Relaxed structures: SiP2

One point defect at a time was put into SiP2: Si vacancy; P vacancy; Si-on-P antisite. The perfect cell has 24 atoms. Its lattice was held, and the atoms relaxed.

A neutral Si vacancy in SiP2 (Pa-3), 24-atom cell, relaxed in PBEsol (GPAW):
{"group": "R-3", "cell": {"a": 8.059, "c": 19.741}, "sites": [["P", "6c", 0, 0, 0.1965], ["P", "6c", 0, 0, 0.3058], ["P", "18f", 0.0168, 0.7679, 0.5608], ["P", "18f", 0.0287, 0.7667, 0.0657], ["Si", "3a", 0, 0, 0], ["Si", "9d", 0, 0.5, 0.5], ["Si", "9e", 0, 0.5, 0]]}

A neutral P vacancy in SiP2 (Pa-3), 24-atom cell, relaxed in PBEsol (GPAW):
{"group": "R3", "cell": {"a": 8.059, "c": 19.741}, "sites": [["P", "3a", 0, 0, 0.1901], ["P", "3a", 0, 0, 0.2996], ["P", "3a", 0, 0, 0.7951], ["P", "9b", 0.0182, 0.7569, 0.0658], ["P", "9b", 0.0192, 0.7615, 0.5677], ["P", "9b", 0.0941, 0.407, 0.6032], ["P", "9b", 0.0946, 0.4067, 0.1025], ["Si", "3a", 0, 0, 0.0009], ["Si", "3a", 0, 0, 0.502], ["Si", "9b", 0.0122, 0.5071, 0.4997], ["Si", "9b", 0.0195, 0.51, 0.0001]]}

A neutral Si-on-P antisite in SiP2 (Pa-3), 24-atom cell, relaxed in PBEsol (GPAW):
{"group": "R3", "cell": {"a": 8.059, "c": 19.741}, "sites": [["P", "3a", 0, 0, 0.1949], ["P", "3a", 0, 0, 0.3044], ["P", "3a", 0, 0, 0.8056], ["P", "9b", 0.0205, 0.7603, 0.0655], ["P", "9b", 0.0214, 0.7601, 0.5651], ["P", "9b", 0.0939, 0.4082, 0.6014], ["P", "9b", 0.0946, 0.4067, 0.1023], ["Si", "3a", 0, 0, 0.0003], ["Si", "3a", 0, 0, 0.5005], ["Si", "3a", 0, 0, 0.6933], ["Si", "9b", 0.0006, 0.4988, 0.9996], ["Si", "9b", 0.0034, 0.5021, 0.4997]]}
